Relaxed structures: TaNbN

In TaNbN, every Nb atom was replaced by V or Mo. Each began in the structure of TaNbN, and the atoms and the lattice relaxed within its symmetry.

TaNbN (P4/nmm), relaxed in r2SCAN (VASP):
{"group": "P4/nmm", "origin": 2, "cell": {"a": 3.136, "c": 8.071}, "sites": [["N", "2c", 0.25, 0.25, 0.3835], ["Nb", "2c", 0.25, 0.25, 0.1023], ["Ta", "2c", 0.25, 0.25, 0.6602]]}
